Relaxed structures: Pb7Se3Te4

One point defect at a time was put into Pb7Se3Te4: Te vacancy (site 1 of 4); Te vacancy (site 3 of 4). The perfect cell has 42 atoms. Its lattice was held, and the atoms relaxed.

Pb7Se3Te4 (P1), relaxed in HSE06:
42
Lattice="-0.0015 -7.7881 -0.0006 -6.7469 -3.8953 -0.0012 -0.0028 2.5941 -25.8085" pbc="T T T"
Pb -2.253 -6.492 -23.904
Pb -4.501 -2.598 -23.904
Pb -0.003 -2.597 -23.903
Te -4.502 -7.79 -21.972
Te -2.252 -3.895 -21.971
Te -0.003 -0.001 -21.97
Pb -4.501 -5.194 -20.027
Pb -0.003 -5.193 -20.026
Pb -2.251 -1.299 -20.026
Se -2.252 -6.491 -18.32
Se -4.5 -2.598 -18.32
Se -0.003 -2.597 -18.319
Pb -4.501 -7.791 -16.605
Pb -2.252 -3.896 -16.605
Pb -0.002 -0.002 -16.604
Te -4.5 -5.194 -14.662
Te -0.003 -5.193 -14.662
Te -2.251 -1.299 -14.662
Pb -2.251 -6.491 -12.714
Pb -4.499 -2.597 -12.714
Pb -0.002 -2.597 -12.713
Se -4.5 -7.789 -11.003
Se -2.251 -3.895 -11.002
Se -0.001 0 -11.001
Pb -4.5 -5.194 -9.278
Pb -0.002 -5.193 -9.277
Pb -2.25 -1.299 -9.277
Se -2.251 -6.492 -7.551
Se -4.499 -2.598 -7.551
Se -0.002 -2.597 -7.55
Pb -4.5 -7.79 -5.844
Pb -2.25 -3.896 -5.844
Pb -0.001 -0.001 -5.843
Te -4.499 -5.194 -3.897
Te -0.002 -5.193 -3.896
Te -2.25 -1.3 -3.896
Pb -2.25 -6.491 -1.965
Pb -4.498 -2.597 -1.965
Pb -0.001 -2.596 -1.964
Te -4.499 -7.789 -0.03
Te -2.249 -3.895 -0.029
Te 0 0 -0.029

Pb7Se3Te4 (started in P1), relaxed in PBEsol (doubtful: it relaxed to a cell whose proportions differ from the given one's by over 8%):
{"group": "Cm", "cell": {"a": 7.713, "b": 4.453, "c": 25.542, "beta": 95.78}, "sites": [["Pb", "2a", 0.0027, 0.5, 0.5079], ["Pb", "2a", 0.075, 0, 0.2247], ["Pb", "2a", 0.1411, 0.5, 0.9236], ["Pb", "2a", 0.2134, 0, 0.6404], ["Pb", "2a", 0.2856, 0.5, 0.3567], ["Pb", "2a", 0.3581, 0, 0.074], ["Pb", "2a", 0.4241, 0.5, 0.7728], ["Se", "2a", 0.0689, 0.5, 0.7071], ["Se", "2a", 0.358, 0.5, 0.5739], ["Se", "2a", 0.4302, 0, 0.2904], ["Te", "2a", 0.1441, 0, 0.4321], ["Te", "2a", 0.2165, 0.5, 0.1491], ["Te", "2a", 0.2827, 0, 0.8485], ["Te", "2a", 0.4996, 0.5, 0.9988]]}

Pb7Se3Te4 (P1), relaxed in r2SCAN:
42
Lattice="0.0004 -7.8159 0.0002 -6.7682 -3.9076 0.0004 0.001 2.606 -25.77" pbc="T T T"
Pb -2.255 -6.512 -23.864
Pb -4.511 -2.604 -23.864
Pb 0.001 -2.604 -23.864
Te -4.511 -7.814 -21.93
Te -2.255 -3.907 -21.93
Te 0.001 0.001 -21.931
Pb -4.511 -5.209 -19.987
Pb 0.001 -5.21 -19.987
Pb -2.255 -1.302 -19.987
Se -2.255 -6.512 -18.286
Se -4.511 -2.604 -18.286
Se 0.001 -2.604 -18.286
Pb -4.511 -7.816 -16.577
Pb -2.255 -3.908 -16.577
Pb 0.001 0 -16.577
Te -4.511 -5.21 -14.635
Te 0.001 -5.21 -14.635
Te -2.255 -1.302 -14.635
Pb -2.255 -6.513 -12.687
Pb -4.512 -2.605 -12.687
Pb 0.001 -2.605 -12.687
Se -4.511 -7.815 -10.981
Se -2.255 -3.907 -10.982
Se 0 0.001 -10.982
Pb -4.512 -5.21 -9.265
Pb 0.001 -5.21 -9.265
Pb -2.256 -1.302 -9.265
Se -2.255 -6.514 -7.547
Se -4.512 -2.606 -7.547
Se 0 -2.606 -7.547
Pb -4.512 -7.816 -5.846
Pb -2.256 -3.908 -5.846
Pb 0 0 -5.846
Te -4.512 -5.211 -3.9
Te 0 -5.211 -3.9
Te -2.256 -1.303 -3.9
Pb -2.256 -6.513 -1.966
Pb -4.512 -2.605 -1.966
Pb 0 -2.605 -1.967
Te -4.512 -7.816 -0.03
Te -2.256 -3.908 -0.03
Te 0 0 -0.03

A neutral Te vacancy (site 1 of 4) in Pb7Se3Te4 (P1), 42-atom cell, relaxed in HSE06:
41
Lattice="-0.0015 -7.7881 -0.0006 -6.7469 -3.8953 -0.0012 -0.0028 2.5941 -25.8085" pbc="T T T"
Pb -2.355 -6.552 -23.961
Pb -4.396 -2.66 -23.958
Pb -0.003 -2.473 -23.961
Te -4.482 -7.781 -22.072
Te -2.272 -3.887 -22.072
Te -0.003 -0.02 -22.077
Pb -4.499 -5.196 -20.052
Pb -2.253 -1.301 -20.052
Pb -6.749 -9.086 -19.995
Se -2.239 -6.481 -18.395
Se -4.514 -2.588 -18.394
Se -0.003 -2.62 -18.396
Pb -4.502 -7.791 -16.581
Pb -2.25 -3.897 -16.58
Pb -0.002 0.002 -16.576
Te -4.502 -5.194 -14.701
Te -0.003 -5.195 -14.706
Te -2.25 -1.299 -14.7
Pb -2.244 -6.498 -12.667
Pb -4.506 -2.604 -12.667
Pb -0.002 -2.581 -12.666
Se -4.499 -7.79 -11.022
Se -2.253 -3.896 -11.021
Se -0.002 -0.002 -11.044
Pb -4.489 -5.198 -9.209
Pb -0.003 -5.181 -9.207
Pb -2.26 -1.303 -9.208
Se -2.285 -6.472 -7.553
Se -4.466 -2.578 -7.553
Se -0.002 -2.638 -7.551
Pb -4.499 -7.788 -5.807
Pb -2.252 -3.893 -5.807
Pb -0.001 -0.003 -5.649
Te -4.476 -5.207 -3.862
Te -0.003 -5.168 -3.858
Te -2.273 -1.312 -3.862
Pb -1.93 -6.674 -1.862
Pb -4.816 -2.78 -1.866
Pb -0.001 -2.231 -1.858
Te -4.503 -7.79 -0.119
Te -2.245 -3.896 -0.118

A neutral Te vacancy (site 1 of 4) in Pb7Se3Te4 (P1), 42-atom cell, relaxed in PBEsol (doubtful: it relaxed to a cell whose proportions differ from the given one's by over 8%):
41
Lattice="0.0003 -7.7126 0 -6.6789 -3.856 0 0 2.5709 -25.4127" pbc="T T T"
Pb -2.128 -6.369 -23.64
Pb 0 -2.667 -23.633
Pb -4.55 -2.513 -23.639
Te -4.393 -7.68 -21.727
Te -2.285 -3.824 -21.727
Te 0 -0.061 -21.733
Pb 0 -5.135 -19.825
Pb -4.45 -5.143 -19.736
Pb -2.228 -1.287 -19.736
Se -2.216 -6.421 -18.09
Se -4.462 -2.564 -18.09
Se 0 -2.584 -18.093
Pb -4.449 -7.711 -16.376
Pb -2.23 -3.855 -16.376
Pb 0 -0.002 -16.376
Te -4.453 -5.142 -14.451
Te 0 -5.141 -14.452
Te -2.226 -1.286 -14.451
Pb -2.222 -6.427 -12.503
Pb -4.457 -2.571 -12.502
Pb 0 -2.571 -12.502
Se -4.452 -7.713 -10.815
Se -2.227 -3.856 -10.815
Se 0 0.001 -10.815
Pb -4.449 -5.143 -9.102
Pb 0 -5.14 -9.101
Pb -2.23 -1.287 -9.102
Se -2.218 -6.431 -7.392
Se -4.46 -2.575 -7.392
Se 0 -2.562 -7.389
Pb -4.45 -7.711 -5.738
Pb -2.229 -3.855 -5.738
Pb 0 -0.007 -5.629
Te -4.39 -5.176 -3.751
Te -2.289 -1.32 -3.75
Te 0 -5.075 -3.746
Pb -2.087 -6.508 -1.83
Pb -4.591 -2.652 -1.83
Pb 0 -2.427 -1.836
Te -4.456 -7.713 -0.043
Te -2.222 -3.857 -0.043

A neutral Te vacancy (site 1 of 4) in Pb7Se3Te4 (P1), 42-atom cell, relaxed in r2SCAN:
41
Lattice="0.0004 -7.8159 0.0002 -6.7682 -3.9076 0.0004 0.001 2.606 -25.77" pbc="T T T"
Pb -2.349 -6.568 -23.929
Pb -4.415 -2.661 -23.928
Pb 0.001 -2.488 -23.93
Te -4.487 -7.803 -22.039
Te -2.278 -3.896 -22.039
Te 0.001 -0.022 -22.044
Pb -4.51 -5.211 -20.015
Pb 0.002 -5.208 -19.965
Pb -2.257 -1.303 -20.015
Se -2.24 -6.501 -18.366
Se -4.526 -2.593 -18.366
Se 0.001 -2.628 -18.367
Pb -4.512 -7.816 -16.555
Pb -2.255 -3.909 -16.555
Pb 0 0.002 -16.553
Te -4.512 -5.21 -14.674
Te 0.001 -5.211 -14.68
Te -2.254 -1.302 -14.675
Pb -2.249 -6.519 -12.64
Pb -4.518 -2.611 -12.64
Pb 0 -2.592 -12.639
Se -4.509 -7.815 -11
Se -2.257 -3.907 -11
Se 0.001 0 -11.021
Pb -4.505 -5.214 -9.194
Pb 0 -5.202 -9.193
Pb -2.264 -1.306 -9.194
Se -2.289 -6.492 -7.546
Se -4.479 -2.585 -7.546
Se 0.001 -2.646 -7.545
Pb -4.51 -7.814 -5.8
Pb -2.258 -3.906 -5.8
Pb 0 -0.002 -5.655
Te -4.488 -5.223 -3.86
Te 0 -5.185 -3.857
Te -2.279 -1.315 -3.86
Pb -4.842 -2.794 -1.85
Pb -1.925 -6.703 -1.85
Pb 0 -2.231 -1.848
Te -4.515 -7.817 -0.122
Te -2.252 -3.909 -0.122

A neutral Te vacancy (site 3 of 4) in Pb7Se3Te4 (P1), 42-atom cell, relaxed in HSE06:
41
Lattice="-0.0015 -7.7881 -0.0006 -6.7469 -3.8953 -0.0012 -0.0028 2.5941 -25.8085" pbc="T T T"
Pb -6.746 -6.489 -23.928
Pb -2.258 -6.488 -23.927
Pb -4.501 -2.604 -23.929
Te -4.502 -7.758 -21.943
Te -6.728 -3.909 -21.94
Te -2.274 -3.908 -21.94
Pb -4.501 -5.197 -20.099
Pb -0.004 -5.193 -20.004
Pb -2.251 -1.299 -20.005
Se -2.177 -6.526 -18.261
Se -0.078 -2.632 -18.262
Se -4.5 -2.523 -18.26
Pb -4.501 -7.997 -16.56
Pb -2.084 -3.801 -16.554
Pb -0.169 0.093 -16.553
Te -6.744 -9.085 -14.602
Te -2.257 -1.295 -14.6
Pb -6.355 -6.269 -12.787
Pb -2.644 -6.269 -12.786
Pb -4.499 -3.064 -12.795
Se -4.5 -7.69 -10.987
Se -6.67 -3.94 -10.99
Se -2.329 -3.939 -10.989
Pb -6.748 -9.093 -9.328
Pb -4.499 -5.194 -9.312
Pb -2.251 -1.304 -9.327
Se -4.499 -2.509 -7.552
Se -2.179 -6.532 -7.549
Se -0.073 -2.638 -7.549
Pb -4.5 -7.803 -5.888
Pb -2.237 -3.891 -5.883
Pb -0.014 0.003 -5.882
Te -4.499 -5.191 -3.856
Te -0.003 -5.191 -3.901
Te -2.248 -1.297 -3.901
Pb -6.741 -6.482 -1.998
Pb -2.257 -6.481 -1.997
Pb -4.498 -2.617 -1.996
Te -4.499 -7.784 -0.002
Te -6.744 -3.894 -0.014
Te -2.253 -3.893 -0.013

A neutral Te vacancy (site 3 of 4) in Pb7Se3Te4 (P1), 42-atom cell, relaxed in PBEsol (doubtful: it relaxed to a cell whose proportions differ from the given one's by over 8%):
41
Lattice="0.0003 -7.7126 0 -6.6789 -3.856 0 0 2.5709 -25.4127" pbc="T T T"
Pb -2.222 -6.428 -23.54
Pb -4.452 -2.57 -23.535
Pb -0.004 -2.572 -23.54
Te -4.452 -7.692 -21.566
Te -6.665 -3.867 -21.565
Te -2.24 -3.867 -21.565
Pb -4.452 -5.147 -19.681
Pb 0.001 -5.142 -19.678
Pb -2.227 -1.286 -19.678
Se -2.182 -6.449 -17.933
Se -0.044 -2.592 -17.933
Se -4.453 -2.536 -17.926
Pb -4.452 -7.838 -16.281
Pb -2.128 -3.802 -16.272
Pb -0.098 0.054 -16.272
Te -6.669 -8.996 -14.335
Te -2.235 -1.284 -14.335
Pb -6.37 -6.246 -12.614
Pb -2.534 -6.247 -12.613
Pb -4.452 -2.946 -12.628
Se -4.452 -7.708 -10.871
Se -2.215 -3.85 -10.872
Se -0.011 0.006 -10.873
Pb -6.676 -8.996 -9.215
Pb -4.453 -5.136 -9.216
Pb -2.229 -1.284 -9.215
Se -2.207 -6.437 -7.468
Se -0.019 -2.581 -7.468
Se -4.453 -2.542 -7.467
Pb -4.452 -7.713 -5.828
Pb -2.222 -3.854 -5.829
Pb -0.004 0.002 -5.829
Te -0.002 -5.141 -3.852
Te -2.224 -1.285 -3.852
Te -4.453 -5.138 -3.844
Pb -6.674 -6.425 -1.974
Pb -2.231 -6.426 -1.974
Pb -4.453 -2.572 -1.974
Te -4.452 -7.71 0
Te -6.677 -3.856 -0.003
Te -2.228 -3.856 -0.003

A neutral Te vacancy (site 3 of 4) in Pb7Se3Te4 (P1), 42-atom cell, relaxed in r2SCAN:
41
Lattice="0.0004 -7.8159 0.0002 -6.7682 -3.9076 0.0004 0.001 2.606 -25.77" pbc="T T T"
Te -4.511 -5.205 -25.767
Pb -6.763 -6.509 -23.884
Pb -2.259 -6.509 -23.885
Pb -4.511 -2.609 -23.884
Te -4.511 -7.782 -21.888
Te -6.744 -3.921 -21.886
Te -2.278 -3.921 -21.886
Pb -4.511 -5.211 -20.038
Pb 0.002 -5.21 -19.96
Pb -2.256 -1.302 -19.96
Se -2.175 -6.553 -18.211
Se -0.079 -2.645 -18.211
Se -4.511 -2.523 -18.207
Pb -4.511 -7.997 -16.514
Pb -2.104 -3.823 -16.515
Pb -0.151 0.085 -16.515
Te -6.761 -9.116 -14.564
Te -2.261 -1.3 -14.564
Pb -6.374 -6.29 -12.784
Pb -2.649 -6.29 -12.784
Pb -4.511 -3.074 -12.792
Se -4.511 -7.717 -10.973
Se -6.692 -3.951 -10.979
Se -2.331 -3.951 -10.979
Pb -6.767 -9.122 -9.336
Pb -4.512 -5.207 -9.297
Pb -2.257 -1.306 -9.336
Se -2.184 -6.554 -7.552
Se -0.071 -2.646 -7.553
Se -4.512 -2.517 -7.554
Pb -4.512 -7.824 -5.898
Pb -2.245 -3.905 -5.894
Pb -0.01 0.003 -5.895
Te -4.512 -5.208 -3.863
Te -0.001 -5.209 -3.906
Te -2.255 -1.301 -3.906
Pb -6.763 -6.504 -2.002
Pb -2.26 -6.504 -2.002
Pb -4.512 -2.621 -2
Te -6.765 -3.907 -0.008
Te -2.259 -3.907 -0.009
